Monoclinic Mg6STeSe4 from first principles

Mg6STeSe4 was built from Mg6SSe5 (C2/m) by replacing 20% of the Se by Te in an ordered pattern.

Method
VASP relaxed the cell in HSE06, with PBE PAW potentials (Mg, S, Se, Te_GW), a 370 eV cutoff, Gaussian smearing of 0.02 eV, 25% exact exchange screened at 0.2 1/Å, and energies, forces and stresses corrected to twice the k-points along each axis by r2SCAN's change. A copy was also relaxed with r2SCAN (VASP).

Computing times, on virtual CPUs of a shared Intel Xeon server
Method | k-points | One run
HSE06 (VASP) | 2×2×2 | not given
r2SCAN (VASP) | 5×5×4 | not given
GLLB-SC (GPAW) | 5×5×4 | 3.1 min on 2 CPUs
One run is the wall time to compute the 12-atom cell from scratch, at fixed geometry with those k-points, plus any analysis of its bands, orbitals and charges, which differs between methods. Semilocal runs correct the energies, forces and stresses of HSE06 (VASP) for a coarse k-mesh, and a single run's time leaves them out.

Spin-orbit coupling is left out of the properties listed below, though the crystal holds Te. The formation energy's elemental references include the S8 molecule. The HSE06 k-mesh is coarse, which can put its gap about 0.1 eV off.

Structure
data_Mg6STeSe4
_symmetry_space_group_name_H-M 'C2/m'
_symmetry_Int_Tables_number 12
_cell_length_a 6.736
_cell_length_b 11.669
_cell_length_c 6.718
_cell_angle_alpha 90
_cell_angle_beta 109.26
_cell_angle_gamma 90
loop_
_atom_site_label
_atom_site_fract_x
_atom_site_fract_y
_atom_site_fract_z
Mg1 0.7287 0 0.2591
Mg2 0.2645 0.17 0.258
S1 0 0.5 0.5
Te1 0 0 0
Se1 0 0.3337 0
Se2 0 0.1664 0.5

Stability
At 0 K, PBEsol in the program VASP finds no imaginary vibration at the zone centre. Its HSE06 energy of mixing from Mg6SSe5 and Mg6STe5 in the C2/m structure is +17 meV/atom.

Properties
Property | HSE06 | r2SCAN
Band gap (eV) | 2.25 | 2.05
Formation energy (eV/atom) | −1.329 | −1.387
Volume per atom (Å³) | 20.77 | 20.89
Bulk modulus (GPa) | 65 | 65

In HSE06 the gap is indirect; the valence edge is mainly Se p and Te p; the conduction edge is mainly Mg s. GLLB-SC in the program GPAW disagrees on the band gap, giving 3.38 eV. PBEsol in the program VASP disagrees on the band gap, giving 1.41 eV.